Tetragonal Ti2CoAl2 from first principles

The starting structure is that of Al (Fm-3m), with 1/5 of the Al replaced by Co and 2/5 of the Al replaced by Ti in one ordered arrangement.

VASP relaxed the cell in r2SCAN, with PBE PAW potentials (Al, Ti_sv, Co), a 500 eV cutoff, Gaussian smearing of 0.1 eV. That geometry also served for the hybrid HSE06 (VASP). A copy was also relaxed with PBEsol (Quantum ESPRESSO) and the machine-learned potential MACE-MPA-0.

Computing times, on virtual CPUs of a shared Intel Xeon server
Method | k-points | One run
r2SCAN (VASP) | 12×12×12 | not given
PBEsol (Quantum ESPRESSO) | 12×12×12 | 80 s on 8 CPUs
LAK (VASP) | 12×12×12 | not given
HSE06 (VASP) | 12×12×12 | not given
MACE-MPA-0 | n/a | under 1 s on 1 CPU
One run is the wall time to compute the 5-atom cell from scratch, at fixed geometry with those k-points, plus any analysis of its bands, orbitals and charges, which differs between methods. HSE06 (VASP) takes its exact exchange from every second k-point along each axis.

The properties listed below are for a state with no moment on Co. HSE06 tends to make a metal's bands too wide and its moments too large, so a GGA is often nearer to measurement. The density of states is a broadened average over interpolated bands, and can be 20% or more from the value at the Fermi level itself.

The crystal is tetragonal (I4mm). Its primitive cell in fractional coordinates:
a, b, c = 2.8, 2.8, 9.424 Å; α, β, γ = 98.54°, 98.54°, 90°
Al 0.9957 0.9957 0.9914
Al 0.2175 0.2175 0.435
Ti 0.3823 0.3823 0.7647
Ti 0.6079 0.6079 0.2158
Co 0.7965 0.7965 0.5931

At 0 K, MACE-MPA-0 finds no imaginary vibration in a supercell of 80 atoms.

Method | Formation energy (eV/atom) | Volume per atom (Å³) | Bulk modulus (GPa) | Density of states within 0.4 eV of E_F (states/eV per atom)
r2SCAN | −0.441 | 14.45 | n/a | 0.75
HSE06 | n/a | n/a | n/a | 0.46
PBEsol | −0.453 | 14.22 | n/a | 0.81
MACE-MPA-0 | −0.446 | 14.75 | 138 | n/a

It has no band gap in r2SCAN, and the states at the Fermi level are mainly Ti d and Co d. It has none in HSE06 either. The force field EAM disagrees on the bulk modulus, giving 90 GPa.